Relaxed structures: Ag2AlBSe4

In Ag2AlBSe4, a fraction x of the Se atoms was replaced by Te. Every composition used one cell of 8 atoms with 4 of these sites, and the atoms and the lattice relaxed.

Ag2AlBTeSe3 (P1), relaxed in r2SCAN:
8
Lattice="-2.9485 2.9293 5.125 3.136 -2.9645 5.2484 2.9324 2.9483 -5.1442" pbc="T T T"
Se 1.819 1.318 -1.345
Al 2.921 2.983 0.013
Se 1.409 4.14 1.497
B 0.087 3.011 2.634
Ag 3.103 0.014 2.737
Se 1.151 1.641 3.789
Ag 3.166 2.669 5.111
Te 1.848 -1.193 6.525

Ag2AlBTe2Se2 (C2), relaxed in r2SCAN:
{"group": "C2", "cell": {"a": 8.574, "b": 10.626, "c": 5.935, "beta": 133.3}, "sites": [["Ag", "2a", 0, 0.9826, 0], ["Ag", "2b", 0, 0.762, 0.5], ["Al", "2a", 0, 0.4919, 0], ["B", "2b", 0, 0.2603, 0.5], ["Se", "4c", 0.1847, 0.3663, 0.9047], ["Te", "4c", 0.2242, 0.1353, 0.5139]]}

Ag2AlBTe3Se (P1), relaxed in r2SCAN:
8
Lattice="-3.1111 3.1038 5.542 2.9733 -3.0976 5.462 3.1164 3.1028 -5.5388" pbc="T T T"
Te 1.83 1.384 -1.521
Te 1.309 4.313 1.395
Ag 2.995 -0.001 2.665
B -0.096 3.031 2.696
Te 1.249 1.714 4.009
Ag 2.928 -2.931 5.541
Al 0.044 -0.051 5.554
Se 1.58 -1.226 7.02

Ag2AlBTe4 (I-4), relaxed in PBEsol:
{"group": "I-4", "cell": {"a": 6.114, "c": 11.394}, "sites": [["Ag", "2a", 0, 0, 0], ["Ag", "2d", 0, 0.5, 0.75], ["Al", "2b", 0, 0, 0.5], ["B", "2c", 0, 0.5, 0.25], ["Te", "8g", 0.2111, 0.2774, 0.3643]]}

Ag2AlBTe4 (I-4), relaxed in r2SCAN:
{"group": "I-4", "cell": {"a": 6.225, "c": 11.344}, "sites": [["Ag", "2a", 0, 0, 0], ["Ag", "2d", 0, 0.5, 0.75], ["Al", "2b", 0, 0, 0.5], ["B", "2c", 0, 0.5, 0.25], ["Te", "8g", 0.2064, 0.2767, 0.3651]]}
